Relaxed structures: Y2ScAlN4

Films of Y2ScAlN4 with (11-20) faces were cut to different thicknesses. Each has the bulk's composition, and bare surfaces. The in-plane lattice was held at the bulk's, and all atoms relaxed.

The (11-20) surface of Y2ScAlN4 (R-3m), 4.9 Å film, relaxed in PBE (VASP):
24
Lattice="10.7585 0 0 -1.0016 5.5967 0 0 0 16.2826" pbc="T T F"
Y 2.514 1.144 6.417
Y 7.243 4.453 6.417
N 9.335 0.825 6.57
N 5.952 1.764 6.63
N 3.805 3.833 6.63
N 0.422 4.772 6.57
Sc -0.501 2.798 6.677
Al 5.379 0 6.855
Sc 0 0 8.141
N 3.833 0.746 8.141
Y 7.664 1.528 8.141
N 0.994 2 8.141
Al 4.878 2.798 8.141
N 8.763 3.596 8.141
Y 2.093 4.068 8.141
N 5.924 4.851 8.141
Al 5.379 0 9.427
Sc -0.501 2.798 9.606
N 9.335 0.825 9.712
N 5.952 1.764 9.653
N 3.805 3.833 9.653
N 0.422 4.772 9.712
Y 2.514 1.144 9.866
Y 7.243 4.453 9.866

The (11-20) surface of Y2ScAlN4 (R-3m), 6.6 Å film, relaxed in PBE (VASP):
32
Lattice="10.7585 0 0 -1.0016 5.5967 0 0 0 17.9239" pbc="T T F"
Y 2.375 1.247 6.321
Y 7.382 4.349 6.321
N 6.159 1.733 6.48
N 3.598 3.863 6.48
N 9.358 0.77 6.645
N 0.399 4.827 6.645
Sc -0.501 2.798 6.719
Al 5.379 0 6.952
Al 4.878 2.798 7.255
N 3.88 0.913 7.823
N 5.877 4.684 7.823
Sc 0 0 7.991
N 0.991 2.065 7.953
N 8.766 3.532 7.953
Y 7.691 1.402 8.094
Y 2.066 4.195 8.094
Y 2.567 1.397 9.83
Y 7.19 4.2 9.83
Sc -0.501 2.798 9.933
N 9.267 0.734 9.971
N 0.49 4.863 9.971
N 6.378 1.885 10.101
N 3.379 3.711 10.101
Al 5.379 0 10.668
Al 4.878 2.798 10.972
Sc 0 0 11.205
N 0.9 2.029 11.278
N 8.857 3.568 11.278
N 4.098 1.065 11.444
N 5.658 4.532 11.444
Y 7.883 1.551 11.603
Y 1.874 4.046 11.603

The (11-20) surface of Y2ScAlN4 (R-3m), 8.2 Å film, relaxed in PBE (VASP):
40
Lattice="10.7585 0 0 -1.0016 5.5967 0 0 0 19.5652" pbc="T T F"
Y 2.666 1.286 6.428
Y 7.091 4.311 6.428
N 9.278 0.738 6.536
N 0.479 4.859 6.536
Sc -0.501 2.798 6.608
N 5.961 1.801 6.697
N 3.796 3.795 6.697
Al 5.379 0 7.054
Sc 0 0 7.932
N 0.983 2.043 7.934
N 8.773 3.554 7.934
Y 7.736 1.463 8.058
Y 2.021 4.134 8.058
N 3.959 0.717 8.201
Al 4.878 2.798 8.168
N 5.798 4.879 8.201
Al 5.379 0 9.783
N 9.362 0.793 9.783
Y 2.447 1.325 9.783
N 6.1 2.045 9.783
Sc -0.501 2.798 9.783
N 3.657 3.551 9.783
Y 7.31 4.272 9.783
N 0.395 4.803 9.783
N 3.959 0.717 11.364
Al 4.878 2.798 11.397
N 5.798 4.879 11.364
Y 7.736 1.463 11.507
Y 2.021 4.134 11.507
Sc 0 0 11.633
N 0.983 2.043 11.631
N 8.773 3.554 11.631
Al 5.379 0 12.512
N 5.961 1.801 12.868
N 3.796 3.795 12.868
N 9.278 0.738 13.029
Sc -0.501 2.798 12.957
N 0.479 4.859 13.029
Y 2.666 1.286 13.137
Y 7.091 4.311 13.137
